Relaxed structures: CaGa4

Films of CaGa4 with (100) faces were cut to different thicknesses. Each has the bulk's composition, and bare surfaces. The in-plane lattice was held at the bulk's, and all atoms relaxed.

CaGa4 (I4/mmm), relaxed in r2SCAN:
{"group": "I4/mmm", "cell": {"a": 4.323, "c": 10.624}, "sites": [["Ca", "2a", 0, 0, 0], ["Ga", "4d", 0, 0.5, 0.25], ["Ga", "4e", 0, 0, 0.3847]]}

CaGa4 (I4/mmm), relaxed in PBEsol:
{"group": "I4/mmm", "cell": {"a": 4.302, "c": 10.589}, "sites": [["Ca", "2a", 0, 0, 0], ["Ga", "4d", 0, 0.5, 0.25], ["Ga", "4e", 0, 0, 0.385]]}

The (100) surface of CaGa4 (I4/mmm), 6.5 Å film, relaxed in r2SCAN:
15
Lattice="10.6219 0 0 0 4.3239 0 0 0 17.3244" pbc="T T F"
Ga 1.266 2.162 6.35
Ga 9.356 2.162 6.35
Ga 2.686 0 6.352
Ga 7.936 0 6.352
Ca 5.311 2.162 6.623
Ca 0 0 8.662
Ga 4.023 0 8.662
Ga 6.599 0 8.662
Ga 2.462 2.162 8.662
Ga 8.16 2.162 8.662
Ca 5.311 2.162 10.701
Ga 2.686 0 10.972
Ga 7.936 0 10.972
Ga 1.266 2.162 10.975
Ga 9.356 2.162 10.975

The (100) surface of CaGa4 (I4/mmm), 6.5 Å film, relaxed in PBEsol:
15
Lattice="10.5889 0 0 0 4.3017 0 0 0 17.3244" pbc="T T F"
Ga 1.267 2.151 6.337
Ga 9.322 2.151 6.337
Ga 2.686 0 6.364
Ga 7.903 0 6.364
Ca 5.294 2.151 6.658
Ca 0 0 8.662
Ga 4 0 8.662
Ga 6.589 0 8.662
Ga 2.441 2.151 8.662
Ga 8.148 2.151 8.662
Ca 5.294 2.151 10.666
Ga 2.686 0 10.961
Ga 7.903 0 10.961
Ga 1.267 2.151 10.987
Ga 9.322 2.151 10.987

The (100) surface of CaGa4 (I4/mmm), 8.6 Å film, relaxed in r2SCAN:
20
Lattice="10.6219 0 0 0 4.3239 0 0 0 19.4866" pbc="T T F"
Ga 2.67 0 6.344
Ga 7.952 0 6.344
Ga 1.27 2.162 6.4
Ga 9.352 2.162 6.4
Ca 5.311 2.162 6.619
Ga 4.055 0 8.609
Ga 6.566 0 8.609
Ga 2.591 2.162 8.638
Ga 8.031 2.162 8.638
Ca 0 0 8.654
Ga 2.72 0 10.848
Ga 7.902 0 10.848
Ca 5.311 2.162 10.833
Ga 1.256 2.162 10.878
Ga 9.366 2.162 10.878
Ca 0 0 12.868
Ga 4.041 0 13.087
Ga 6.581 0 13.087
Ga 2.641 2.162 13.142
Ga 7.981 2.162 13.142

The (100) surface of CaGa4 (I4/mmm), 8.6 Å film, relaxed in PBEsol:
20
Lattice="10.5889 0 0 0 4.3017 0 0 0 19.4866" pbc="T T F"
Ga 2.687 0 6.35
Ga 7.902 0 6.35
Ga 1.268 2.151 6.397
Ga 9.321 2.151 6.397
Ca 5.294 2.151 6.656
Ga 4.042 0 8.621
Ga 6.547 0 8.621
Ga 2.578 2.151 8.635
Ga 8.011 2.151 8.635
Ca 0 0 8.671
Ca 5.294 2.151 10.816
Ga 2.717 0 10.852
Ga 7.872 0 10.852
Ga 1.252 2.151 10.865
Ga 9.337 2.151 10.865
Ca 0 0 12.83
Ga 4.027 0 13.09
Ga 6.562 0 13.09
Ga 2.607 2.151 13.136
Ga 7.982 2.151 13.136

The (100) surface of CaGa4 (I4/mmm), 10.8 Å film, relaxed in r2SCAN:
25
Lattice="10.6219 0 0 0 4.3239 0 0 0 21.6489" pbc="T T F"
Ga 2.697 0 6.343
Ga 7.925 0 6.343
Ga 1.262 2.162 6.395
Ga 9.36 2.162 6.395
Ca 5.311 2.162 6.641
Ca 0 0 8.625
Ga 4.064 0 8.626
Ga 6.558 0 8.626
Ga 2.583 2.162 8.624
Ga 8.039 2.162 8.624
Ga 2.664 0 10.824
Ga 7.958 0 10.824
Ga 1.223 2.162 10.824
Ca 5.311 2.162 10.824
Ga 9.399 2.162 10.824
Ca 0 0 13.024
Ga 4.064 0 13.023
Ga 6.558 0 13.023
Ga 2.583 2.162 13.025
Ga 8.039 2.162 13.025
Ca 5.311 2.162 15.008
Ga 2.697 0 15.306
Ga 7.925 0 15.306
Ga 1.262 2.162 15.254
Ga 9.36 2.162 15.254

The (100) surface of CaGa4 (I4/mmm), 10.8 Å film, relaxed in PBEsol:
25
Lattice="10.5889 0 0 0 4.3017 0 0 0 21.6489" pbc="T T F"
Ga 2.701 0 6.371
Ga 7.888 0 6.371
Ga 1.258 2.151 6.402
Ga 9.331 2.151 6.402
Ca 5.294 2.151 6.692
Ca 0 0 8.647
Ga 4.051 0 8.642
Ga 6.538 0 8.642
Ga 2.572 2.151 8.628
Ga 8.017 2.151 8.628
Ga 2.654 0 10.824
Ga 7.935 0 10.824
Ga 1.218 2.151 10.824
Ca 5.294 2.151 10.824
Ga 9.371 2.151 10.824
Ca 0 0 13.002
Ga 4.051 0 13.007
Ga 6.538 0 13.007
Ga 2.572 2.151 13.021
Ga 8.017 2.151 13.021
Ca 5.294 2.151 14.957
Ga 1.258 2.151 15.247
Ga 9.331 2.151 15.247
Ga 2.701 0 15.278
Ga 7.888 0 15.278

The (100) surface of CaGa4 (I4/mmm), 13.0 Å film, relaxed in r2SCAN:
30
Lattice="10.6219 0 0 0 4.3239 0 0 0 23.8111" pbc="T T F"
Ga 2.704 0 6.385
Ga 7.918 0 6.385
Ga 1.26 2.162 6.41
Ga 9.361 2.162 6.41
Ca 5.311 2.162 6.66
Ca 0 0 8.645
Ga 4.067 0 8.642
Ga 6.554 0 8.642
Ga 2.58 2.162 8.627
Ga 8.042 2.162 8.627
Ga 2.659 0 10.825
Ga 7.963 0 10.825
Ga 1.218 2.162 10.833
Ca 5.311 2.162 10.826
Ga 9.403 2.162 10.833
Ca 0 0 12.985
Ga 4.093 0 12.978
Ga 6.529 0 12.978
Ga 2.652 2.162 12.986
Ga 7.97 2.162 12.986
Ga 2.731 0 15.184
Ga 7.891 0 15.184
Ga 1.244 2.162 15.169
Ca 5.311 2.162 15.166
Ga 9.378 2.162 15.169
Ca 0 0 17.151
Ga 4.05 0 17.401
Ga 6.571 0 17.401
Ga 2.607 2.162 17.426
Ga 8.015 2.162 17.426

The (100) surface of CaGa4 (I4/mmm), 13.0 Å film, relaxed in PBEsol:
30
Lattice="10.5889 0 0 0 4.3017 0 0 0 23.8111" pbc="T T F"
Ga 2.714 0 6.405
Ga 7.875 0 6.405
Ga 1.256 2.151 6.42
Ga 9.333 2.151 6.42
Ca 5.294 2.151 6.716
Ga 2.569 2.151 8.637
Ga 8.02 2.151 8.637
Ca 0 0 8.671
Ga 4.056 0 8.664
Ga 6.532 0 8.664
Ga 2.651 0 10.827
Ga 7.938 0 10.827
Ga 1.213 2.151 10.839
Ca 5.294 2.151 10.833
Ga 9.376 2.151 10.839
Ca 0 0 12.978
Ga 4.082 0 12.972
Ga 6.507 0 12.972
Ga 2.643 2.151 12.984
Ga 7.946 2.151 12.984
Ga 1.238 2.151 15.147
Ca 5.294 2.151 15.14
Ga 9.351 2.151 15.147
Ga 2.726 0 15.174
Ga 7.863 0 15.174
Ca 0 0 17.095
Ga 4.038 0 17.392
Ga 6.551 0 17.392
Ga 2.581 2.151 17.406
Ga 8.008 2.151 17.406
